Relaxed structures: VAu

Hydrostatic pressure was applied to VAu. The atoms and the lattice relaxed at each pressure.

VAu (P4/nmm), spin-polarized, relaxed in BEEF-vdW (VASP) (doubtful):
{"group": "P4/nmm", "origin": 2, "cell": {"a": 3.18, "c": 6.352}, "sites": [["Au", "2c", 0.25, 0.25, 0.3522], ["V", "2c", 0.25, 0.25, 0.9056]]}

VAu (P4/nmm), spin-polarized, relaxed in HSE06 (our DFT code):
{"group": "P4/nmm", "origin": 2, "cell": {"a": 3.166, "c": 6.172}, "sites": [["Au", "2c", 0.25, 0.25, 0.3562], ["V", "2c", 0.25, 0.25, 0.8907]]}

VAu (P4/nmm), at 4 GPa, spin-polarized, relaxed in r2SCAN (our DFT code):
{"group": "P4/nmm", "origin": 2, "cell": {"a": 3.174, "c": 6.02}, "sites": [["Au", "2c", 0.25, 0.25, 0.3576], ["V", "2c", 0.25, 0.25, 0.8887]]}

VAu (P4/nmm), at 4 GPa, spin-polarized, relaxed in PBEsol (our DFT code):
{"group": "P4/nmm", "origin": 2, "cell": {"a": 3.152, "c": 5.939}, "sites": [["Au", "2c", 0.25, 0.25, 0.3577], ["V", "2c", 0.25, 0.25, 0.8929]]}

VAu (P4/nmm), at 8 GPa, spin-polarized, relaxed in r2SCAN (our DFT code):
{"group": "P4/nmm", "origin": 2, "cell": {"a": 3.154, "c": 5.978}, "sites": [["Au", "2c", 0.25, 0.25, 0.3579], ["V", "2c", 0.25, 0.25, 0.8885]]}

VAu (P4/nmm), at 8 GPa, spin-polarized, relaxed in PBEsol (our DFT code):
{"group": "P4/nmm", "origin": 2, "cell": {"a": 3.133, "c": 5.901}, "sites": [["Au", "2c", 0.25, 0.25, 0.3579], ["V", "2c", 0.25, 0.25, 0.8928]]}

VAu (P4/nmm), at 16 GPa, spin-polarized, relaxed in r2SCAN (our DFT code):
{"group": "P4/nmm", "origin": 2, "cell": {"a": 3.12, "c": 5.906}, "sites": [["Au", "2c", 0.25, 0.25, 0.3584], ["V", "2c", 0.25, 0.25, 0.8884]]}

VAu (P4/nmm), at 16 GPa, spin-polarized, relaxed in PBEsol (our DFT code):
{"group": "P4/nmm", "origin": 2, "cell": {"a": 3.1, "c": 5.838}, "sites": [["Au", "2c", 0.25, 0.25, 0.3582], ["V", "2c", 0.25, 0.25, 0.8928]]}

VAu (P4/nmm), at 16 GPa, spin-polarized, relaxed in BEEF-vdW (VASP):
{"group": "P4/nmm", "origin": 2, "cell": {"a": 3.113, "c": 6.064}, "sites": [["Au", "2c", 0.25, 0.25, 0.3554], ["V", "2c", 0.25, 0.25, 0.8983]]}

VAu (P4/nmm), at 16 GPa, spin-polarized, relaxed in HSE06 (our DFT code):
{"group": "P4/nmm", "origin": 2, "cell": {"a": 3.088, "c": 6.001}, "sites": [["Au", "2c", 0.25, 0.25, 0.3578], ["V", "2c", 0.25, 0.25, 0.89]]}
